Relaxed structures: La2Ir3CuAl4

In La2Ir3CuAl4, one Al atom in 12 (site 2 of 3) was replaced by Zn or Ga. All runs used one cell of 30 atoms, in which the atoms and the lattice relaxed.

La2Ir3CuAl4 (C222), relaxed in PBEsol:
{"group": "C222", "cell": {"a": 5.938, "b": 5.944, "c": 10.461}, "sites": [["Al", "2c", 0, 0.5, 0.5], ["Al", "2d", 0, 0, 0.5], ["Al", "4k", 0.25, 0.25, 0.8784], ["Cu", "2b", 0, 0.5, 0], ["Ir", "2a", 0, 0, 0], ["Ir", "4k", 0.25, 0.25, 0.6359], ["La", "4k", 0.25, 0.25, 0.2479]]}

Zn substituting for Al (site 2 of 3) in La2Ir3CuAl4 (C222), 1 in 12, relaxed in PBEsol:
{"group": "C222", "cell": {"a": 5.92, "b": 17.793, "c": 10.496}, "sites": [["Al", "2c", 0, 0.5, 0.5], ["Al", "4h", 0, 0.1654, 0.5], ["Al", "4h", 0, 0.3334, 0.5], ["Al", "4k", 0.25, 0.25, 0.1242], ["Al", "8l", 0.2491, 0.416, 0.8798], ["Cu", "2b", 0, 0.5, 0], ["Cu", "4g", 0, 0.1679, 0], ["Ir", "2a", 0, 0, 0], ["Ir", "4g", 0, 0.332, 0], ["Ir", "4k", 0.25, 0.25, 0.3658], ["Ir", "8l", 0.2442, 0.4155, 0.6387], ["La", "4k", 0.25, 0.25, 0.7505], ["La", "8l", 0.2489, 0.0825, 0.2489], ["Zn", "2d", 0, 0, 0.5]]}

Zn substituting for Al (site 2 of 3) in La2Ir3CuAl4 (C222), 1 in 12, relaxed in r2SCAN:
{"group": "C222", "cell": {"a": 5.981, "b": 18.072, "c": 10.45}, "sites": [["Al", "2c", 0, 0.5, 0.5], ["Al", "4h", 0, 0.1667, 0.5], ["Al", "4h", 0, 0.3324, 0.5], ["Al", "4k", 0.25, 0.25, 0.1199], ["Al", "8l", 0.2492, 0.4168, 0.8797], ["Cu", "2b", 0, 0.5, 0], ["Cu", "4g", 0, 0.1663, 0], ["Ir", "2a", 0, 0, 0], ["Ir", "4g", 0, 0.3334, 0], ["Ir", "4k", 0.25, 0.25, 0.3654], ["Ir", "8l", 0.2439, 0.4149, 0.6357], ["La", "4k", 0.25, 0.25, 0.7533], ["La", "8l", 0.2495, 0.0831, 0.2489], ["Zn", "2d", 0, 0, 0.5]]}

Zn substituting for Al (site 2 of 3) in La2Ir3CuAl4 (C222), 1 in 12, relaxed in HSE06:
{"group": "C222", "cell": {"a": 5.96, "b": 18.345, "c": 10.318}, "sites": [["Al", "2c", 0, 0.5, 0.5], ["Al", "4h", 0, 0.1671, 0.5], ["Al", "4h", 0, 0.3315, 0.5], ["Al", "4k", 0.25, 0.25, 0.1178], ["Al", "8l", 0.2493, 0.4172, 0.8794], ["Cu", "2b", 0, 0.5, 0], ["Cu", "4g", 0, 0.1654, 0], ["Ir", "2a", 0, 0, 0], ["Ir", "4g", 0, 0.3341, 0], ["Ir", "4k", 0.25, 0.25, 0.365], ["Ir", "8l", 0.2422, 0.4142, 0.6344], ["La", "4k", 0.25, 0.25, 0.7543], ["La", "8l", 0.2499, 0.0834, 0.249], ["Zn", "2d", 0, 0, 0.5]]}

Ga substituting for Al (site 2 of 3) in La2Ir3CuAl4 (C222), 1 in 12, relaxed in PBEsol:
{"group": "C222", "cell": {"a": 5.718, "b": 18.762, "c": 10.319}, "sites": [["Al", "2c", 0, 0.5, 0.5], ["Al", "4h", 0, 0.1752, 0.5], ["Al", "4h", 0, 0.3249, 0.5], ["Al", "4k", 0.25, 0.25, 0.0909], ["Al", "8l", 0.2484, 0.4244, 0.8636], ["Cu", "2b", 0, 0.5, 0], ["Cu", "4g", 0, 0.1492, 0], ["Ga", "2d", 0, 0, 0.5], ["Ir", "2a", 0, 0, 0], ["Ir", "4g", 0, 0.3463, 0], ["Ir", "4k", 0.25, 0.25, 0.3456], ["Ir", "8l", 0.2482, 0.4114, 0.6242], ["La", "4k", 0.25, 0.25, 0.7654], ["La", "8l", 0.2486, 0.4124, 0.2575]]}

Ga substituting for Al (site 2 of 3) in La2Ir3CuAl4 (C222), 1 in 12, relaxed in r2SCAN:
{"group": "C222", "cell": {"a": 5.822, "b": 18.871, "c": 10.295}, "sites": [["Al", "2c", 0, 0.5, 0.5], ["Al", "4h", 0, 0.1739, 0.5], ["Al", "4h", 0, 0.3263, 0.5], ["Al", "4k", 0.25, 0.25, 0.0963], ["Al", "8l", 0.2483, 0.4226, 0.8685], ["Cu", "2b", 0, 0.5, 0], ["Cu", "4g", 0, 0.1524, 0], ["Ga", "2d", 0, 0, 0.5], ["Ir", "2a", 0, 0, 0], ["Ir", "4g", 0, 0.3429, 0], ["Ir", "4k", 0.25, 0.25, 0.3513], ["Ir", "8l", 0.2476, 0.4122, 0.6252], ["La", "4k", 0.25, 0.25, 0.7639], ["La", "8l", 0.2487, 0.4138, 0.2545]]}

Ga substituting for Al (site 2 of 3) in La2Ir3CuAl4 (C222), 1 in 12, relaxed in HSE06:
{"group": "C222", "cell": {"a": 5.743, "b": 19.292, "c": 10.169}, "sites": [["Al", "2c", 0, 0.5, 0.5], ["Al", "4h", 0, 0.1754, 0.5], ["Al", "4h", 0, 0.3241, 0.5], ["Al", "4k", 0.25, 0.25, 0.0895], ["Al", "8l", 0.2481, 0.4239, 0.8643], ["Cu", "2b", 0, 0.5, 0], ["Cu", "4g", 0, 0.1497, 0], ["Ga", "2d", 0, 0, 0.5], ["Ir", "2a", 0, 0, 0], ["Ir", "4g", 0, 0.3449, 0], ["Ir", "4k", 0.25, 0.25, 0.3469], ["Ir", "8l", 0.2464, 0.4107, 0.62], ["La", "4k", 0.25, 0.25, 0.7627], ["La", "8l", 0.2482, 0.4138, 0.2566]]}
